Relaxed structures: LaPtIn

The amount of Pb in LaPtIn was varied, by putting it in place of one In atom in cells of 27 and 18 atoms. In each cell the atoms and the lattice relaxed.

LaPtIn (P-62m), relaxed in WC (SIESTA):
{"group": "P-62m", "cell": {"a": 7.651, "c": 4.165}, "sites": [["In", "3f", 0, 0.2477, 0], ["La", "3g", 0, 0.5867, 0.5], ["Pt", "1b", 0, 0, 0.5], ["Pt", "2c", "1/3", "2/3", 0]]}

Pb substituting for In in LaPtIn (P-62m), 11.1% Pb, relaxed in r2SCAN (VASP):
27
Lattice="7.8022 0.006 4.1147 -3.8959 6.7599 4.1147 -3.9053 -6.7641 4.1127" pbc="T T T"
Pt 0.028 0.048 2.047
Pt 3.896 -2.248 4.12
Pb -0.98 -1.697 4.116
In 1.948 0.005 4.123
In -0.969 1.689 4.123
Pt -3.895 2.25 4.12
Pt 3.894 2.262 4.115
Pt 0.012 4.503 4.115
La -2.298 -3.98 6.183
La 1.612 -2.798 6.175
La -3.229 -0.003 6.175
Pt 0.026 0.045 6.189
La 4.578 0.009 6.172
La 1.616 2.799 6.175
La -2.282 3.969 6.172
In 2.929 -5.088 8.224
Pt 3.817 -2.272 8.222
In -0.961 -1.665 8.246
In -5.871 -0.008 8.224
In 1.941 0 8.224
In -0.97 1.681 8.224
Pt -3.876 2.17 8.222
In 2.947 5.105 8.21
La 1.614 -2.798 10.281
La -3.23 -0.001 10.281
Pt 0.013 0.022 10.279
La 1.613 2.794 10.264

Pb substituting for In in LaPtIn (P-62m), 11.1% Pb, relaxed in PBEsol (VASP):
27
Lattice="7.6976 0.0052 4.0855 -3.8443 6.669 4.0855 -3.8525 -6.6727 4.084" pbc="T T T"
Pt 0.023 0.04 2.033
Pt 3.845 -2.22 4.091
Pb -0.971 -1.682 4.085
In 1.932 0.005 4.091
In -0.962 1.675 4.091
Pt -3.845 2.22 4.091
Pt 3.842 2.231 4.085
Pt 0.011 4.443 4.085
La -2.268 -3.927 6.139
La 1.59 -2.758 6.13
La -3.183 -0.001 6.13
Pt 0.021 0.037 6.141
La 4.518 0.01 6.127
La 1.591 2.756 6.131
La -2.251 3.918 6.127
In 2.884 -5.009 8.167
Pt 3.779 -2.237 8.166
In -0.954 -1.653 8.185
In -5.78 -0.007 8.167
In 1.923 0.001 8.167
In -0.961 1.665 8.167
Pt -3.827 2.154 8.166
In 2.9 5.022 8.156
La 1.588 -2.755 10.21
La -3.18 -0.002 10.21
Pt 0.01 0.018 10.21
La 1.588 2.751 10.196

Pb substituting for In in LaPtIn (P-62m), 11.1% Pb, relaxed in WC (SIESTA):
27
Lattice="7.7365 0.0061 4.0928 -3.863 6.7031 4.0928 -3.8726 -6.7076 4.0911" pbc="T T T"
Pt 0.024 0.042 2.032
Pt 3.865 -2.231 4.099
Pb -0.979 -1.695 4.092
In 1.95 0.005 4.097
In -0.971 1.691 4.097
Pt -3.865 2.232 4.099
Pt 3.862 2.242 4.091
Pt 0.011 4.465 4.091
La -2.282 -3.952 6.148
La 1.595 -2.766 6.143
La -3.192 -0.002 6.143
La 4.545 0.009 6.137
La 1.597 2.767 6.143
La -2.264 3.941 6.137
Pt 0.024 0.041 6.156
In 2.892 -5.027 8.18
Pt 3.801 -2.249 8.179
In -0.964 -1.671 8.198
In -5.799 -0.009 8.18
In 1.943 0.001 8.184
In -0.97 1.684 8.184
Pt -3.848 2.167 8.179
In 2.909 5.039 8.172
La 1.594 -2.765 10.228
La -3.192 -0.002 10.228
Pt 0.008 0.013 10.228
La 1.593 2.759 10.215

Pb substituting for In in LaPtIn (P-62m), 16.7% Pb, relaxed in r2SCAN (VASP):
{"group": "Amm2", "cell": {"a": 8.332, "b": 13.438, "c": 7.773}, "sites": [["In", "2b", 0.5, 0, 0.2418], ["In", "4d", 0, 0.1238, 0.8747], ["In", "4e", 0.5, 0.124, 0.8779], ["La", "4c", 0.2524, 0, 0.5871], ["La", "8f", 0.25, 0.2072, 0.2072], ["Pb", "2a", 0, 0, 0.2507], ["Pt", "4c", 0.2503, 0, 0.9917], ["Pt", "4d", 0, 0.1719, 0.507], ["Pt", "4e", 0.5, 0.1656, 0.5009]]}

Pb substituting for In in LaPtIn (P-62m), 16.7% Pb, relaxed in PBEsol (VASP):
{"group": "Amm2", "cell": {"a": 8.294, "b": 13.237, "c": 7.655}, "sites": [["In", "2b", 0.5, 0, 0.7563], ["In", "4d", 0, 0.1242, 0.1257], ["In", "4e", 0.5, 0.1244, 0.1228], ["La", "4c", 0.2521, 0, 0.4126], ["La", "8f", 0.2501, 0.2072, 0.7929], ["Pb", "2a", 0, 0, 0.7489], ["Pt", "4c", 0.2503, 0, 0.0068], ["Pt", "4d", 0, 0.1709, 0.4946], ["Pt", "4e", 0.5, 0.1658, 0.4991]]}

Pb substituting for In in LaPtIn (P-62m), 16.7% Pb, relaxed in WC (SIESTA):
{"group": "Amm2", "cell": {"a": 8.298, "b": 13.313, "c": 7.704}, "sites": [["In", "2b", 0.5, 0, 0.7548], ["In", "4d", 0, 0.1248, 0.1263], ["In", "4e", 0.5, 0.1252, 0.1235], ["La", "4c", 0.2522, 0, 0.4117], ["La", "8f", 0.2502, 0.2069, 0.7933], ["Pb", "2a", 0, 0, 0.7476], ["Pt", "4c", 0.2506, 0, 0.0069], ["Pt", "4d", 0, 0.1708, 0.4945], ["Pt", "4e", 0.5, 0.1658, 0.4993]]}
